Relaxed structures: Ti2N2O

In Ti2N2O, every Ti atom was replaced by Si, Zr or Hf. Each began in the structure of Ti2N2O, and the atoms and the lattice relaxed within its symmetry.

Ti2N2O (Cmc21), relaxed in MS0 (VASP):
{"group": "Cmc2_1", "cell": {"a": 10.06, "b": 6.026, "c": 5.437}, "sites": [["N", "8b", 0.2254, 0.1128, 0.6075], ["O", "4a", 0, 0.198, 0.2363], ["Ti", "8b", 0.1778, 0.1552, 0.2707]]}

Ti2N2O (Cmc21), relaxed in PBEsol+U (SIESTA):
{"group": "Cmc2_1", "cell": {"a": 10.246, "b": 5.946, "c": 5.484}, "sites": [["N", "8b", 0.2258, 0.1021, 0.6046], ["O", "4a", 0, 0.2106, 0.237], ["Ti", "8b", 0.1759, 0.1661, 0.2732]]}

Si2N2O (Cmc21), relaxed in MS0 (VASP):
{"group": "Cmc2_1", "cell": {"a": 8.892, "b": 5.506, "c": 4.86}, "sites": [["N", "8b", 0.2194, 0.1234, 0.6149], ["O", "4a", 0, 0.2078, 0.2214], ["Si", "8b", 0.1771, 0.1505, 0.2707]]}

Si2N2O (Cmc21), relaxed in PBEsol+U (SIESTA):
{"group": "Cmc2_1", "cell": {"a": 8.918, "b": 5.477, "c": 4.848}, "sites": [["N", "8b", 0.2108, 0.1273, 0.6215], ["O", "4a", 0, 0.2315, 0.205], ["Si", "8b", 0.1744, 0.1542, 0.2723]]}

Zr2N2O (started in I4/mmm), relaxed in MS0 (VASP):
{"group": "Fmmm", "cell": {"a": 5.665, "b": 5.666, "c": 11.046}, "sites": [["N", "8f", 0.25, 0.25, 0.25], ["O", "4b", 0, 0, 0.5], ["Zr", "8i", 0, 0, 0.3228]]}

Zr2N2O (I4/mmm), relaxed in PBEsol+U (SIESTA):
{"group": "I4/mmm", "cell": {"a": 3.993, "c": 11.055}, "sites": [["N", "4d", 0, 0.5, 0.25], ["O", "2b", 0, 0, 0.5], ["Zr", "4e", 0, 0, 0.3227]]}

Hf2N2O (started in I4/mmm), relaxed in MS0 (VASP):
{"group": "Fmmm", "cell": {"a": 5.612, "b": 5.613, "c": 10.812}, "sites": [["Hf", "8i", 0, 0, 0.3213], ["N", "8f", 0.25, 0.25, 0.25], ["O", "4b", 0, 0, 0.5]]}

Hf2N2O (I4/mmm), relaxed in PBEsol+U (SIESTA):
{"group": "I4/mmm", "cell": {"a": 3.968, "c": 10.86}, "sites": [["Hf", "4e", 0, 0, 0.1785], ["N", "4d", 0, 0.5, 0.25], ["O", "2a", 0, 0, 0]]}

Zr2N2O (Cmc21), held on the lattice of Ti2N2O, relaxed in PBEsol (VASP):
{"group": "Cmc2_1", "cell": {"a": 10.025, "b": 5.981, "c": 5.427}, "sites": [["N", "8b", 0.2336, 0, 0.0486], ["O", "4a", 0, 0.346, 0.2984], ["Zr", "8b", 0.1835, 0.2646, 0.2986]]}

Zr2N2O (Cmc21), held on the lattice of Ti2N2O, relaxed in MS0 (VASP):
{"group": "Cmc2_1", "cell": {"a": 10.06, "b": 6.025, "c": 5.438}, "sites": [["N", "8b", 0.2354, 0, 0.0489], ["O", "4a", 0, 0.332, 0.2975], ["Zr", "8b", 0.1838, 0.2627, 0.2987]]}

Zr2N2O (Cmc21), held on the lattice of Ti2N2O, relaxed in PBEsol+U (SIESTA):
{"group": "Cmc2_1", "cell": {"a": 10.242, "b": 5.963, "c": 5.475}, "sites": [["N", "8b", 0.239, 0, 0.0486], ["O", "4a", 0, 0.3175, 0.2983], ["Zr", "8b", 0.1833, 0.2603, 0.2986]]}
